Relaxed structures: TlCoF6

In TlCoF6, one Co atom in 4 was replaced by Sc, Zn or Ir. All runs used one cell of 32 atoms, in which the atoms and the lattice relaxed.

TlCoF6 (R-3), spin-polarized, relaxed in r2SCAN:
{"group": "R-3", "cell": {"a": 5.113, "c": 14.23}, "sites": [["Co", "3b", 0, 0, 0.5], ["F", "18f", 0.0033, 0.3052, 0.578], ["Tl", "3a", 0, 0, 0]]}

TlCoF6 (R-3), spin-polarized, relaxed in PBEsol:
{"group": "R-3", "cell": {"a": 5.195, "c": 14.177}, "sites": [["Co", "3b", 0, 0, 0.5], ["F", "18f", 0.0105, 0.3043, 0.5781], ["Tl", "3a", 0, 0, 0]]}

Sc substituting for Co in TlCoF6 (R-3), 1 in 4, spin-polarized, relaxed in r2SCAN:
{"group": "R-3", "cell": {"a": 10.297, "c": 14.475}, "sites": [["Co", "9d", 0, 0.5, 0.5], ["F", "18f", 0, 0.843, 0.4177], ["F", "18f", 0.0076, 0.3256, 0.7567], ["F", "18f", 0.0178, 0.828, 0.7557], ["F", "18f", 0.02, 0.1803, 0.9117], ["Sc", "3b", 0, 0, 0.5], ["Tl", "3a", 0, 0, 0], ["Tl", "9e", 0, 0.5, 0]]}

Sc substituting for Co in TlCoF6 (R-3), 1 in 4, spin-polarized, relaxed in PBEsol:
{"group": "R-3", "cell": {"a": 10.52, "c": 14.293}, "sites": [["Co", "9d", 0, 0.5, 0.5], ["F", "18f", 0.0056, 0.8481, 0.4185], ["F", "18f", 0.0107, 0.3218, 0.7576], ["F", "18f", 0.0152, 0.8236, 0.7546], ["F", "18f", 0.0262, 0.1811, 0.9115], ["Sc", "3b", 0, 0, 0.5], ["Tl", "3a", 0, 0, 0], ["Tl", "9e", 0, 0.5, 0]]}

Zn substituting for Co in TlCoF6 (R-3), 1 in 4, spin-polarized, relaxed in r2SCAN:
{"group": "R-3", "cell": {"a": 10.244, "c": 14.348}, "sites": [["Co", "9d", 0, 0.5, 0.5], ["F", "18f", 0.0001, 0.3511, 0.4243], ["F", "18f", 0.0086, 0.8455, 0.4179], ["F", "18f", 0.016, 0.1806, 0.9117], ["F", "18f", 0.0202, 0.8357, 0.7568], ["Tl", "3a", 0, 0, 0], ["Tl", "9e", 0, 0.5, 0], ["Zn", "3b", 0, 0, 0.5]]}

Zn substituting for Co in TlCoF6 (R-3), 1 in 4, spin-polarized, relaxed in PBEsol:
{"group": "R-3", "cell": {"a": 10.45, "c": 14.246}, "sites": [["Co", "9d", 0, 0.5, 0.5], ["F", "18f", 0.0048, 0.3557, 0.4237], ["F", "18f", 0.0135, 0.8505, 0.4182], ["F", "18f", 0.0191, 0.8297, 0.7568], ["F", "18f", 0.0205, 0.1804, 0.9114], ["Tl", "3a", 0, 0, 0], ["Tl", "9e", 0, 0.5, 0], ["Zn", "3b", 0, 0, 0.5]]}

Ir substituting for Co in TlCoF6 (R-3), 1 in 4, spin-polarized, relaxed in r2SCAN:
32
Lattice="-0.0004 5.9377 4.7956 -5.1405 -2.9687 4.7959 5.1408 -2.9694 4.7958" pbc="T T T"
F -0.996 -1.543 3.531
F 1.828 -0.09 3.533
F -0.845 1.628 3.534
Tl 2.564 1.482 4.793
F 3.365 -3.174 6.048
F 0.897 -1.282 6.042
F -1.566 -0.144 6.041
F 0.651 1.42 6.041
F -1.709 -3.087 6.079
F -4.439 -1.336 6.051
F 3.518 0.065 6.082
F -1.827 3.018 6.083
F 1.053 4.507 6.051
Ir -0.006 -0.002 7.191
Co 5.135 -0.002 7.191
Co 2.564 4.451 7.191
F -1.065 -4.512 8.331
F 1.815 -3.022 8.3
F -0.662 -1.424 8.342
F -3.53 -0.069 8.3
F 1.554 0.14 8.341
F -0.909 1.278 8.341
F 4.427 1.332 8.331
F 1.697 3.083 8.303
F -3.376 3.17 8.335
Tl 2.565 -1.487 9.589
Tl -0.006 2.967 9.589
Tl 5.135 2.966 9.589
F 0.833 -1.632 10.848
F -1.84 0.086 10.849
F 0.984 1.539 10.852
Co 2.564 1.482 11.987

Ir substituting for Co in TlCoF6 (R-3), 1 in 4, spin-polarized, relaxed in PBEsol:
32
Lattice="-0.0003 6.0153 4.7717 -5.2086 -3.0075 4.7718 5.2088 -3.008 4.7717" pbc="T T T"
F -1.039 -1.586 3.515
F 1.883 -0.105 3.515
F -0.861 1.685 3.515
Tl 2.598 1.502 4.769
F 3.43 -3.231 6.029
F -4.519 -1.362 6.029
F 0.886 -1.291 6.017
F -1.569 -0.13 6.018
F 0.664 1.415 6.017
F 1.073 4.588 6.029
F -1.731 -3.174 6.057
F 3.603 0.09 6.057
F -1.89 3.079 6.056
Ir -0.006 -0.002 7.155
Co 5.203 -0.002 7.155
Co 2.598 4.509 7.155
F -1.084 -4.592 8.281
F 1.879 -3.083 8.254
F -0.676 -1.419 8.293
F -3.615 -0.094 8.253
F 1.557 0.126 8.293
F -0.898 1.287 8.293
F 4.508 1.358 8.282
F -3.441 3.227 8.281
F 1.719 3.17 8.254
Tl 2.599 -1.506 9.541
Tl -0.006 3.006 9.541
Tl 5.203 3.005 9.541
F 0.849 -1.689 10.796
F -1.894 0.101 10.795
F 1.027 1.582 10.795
Co 2.598 1.502 11.927
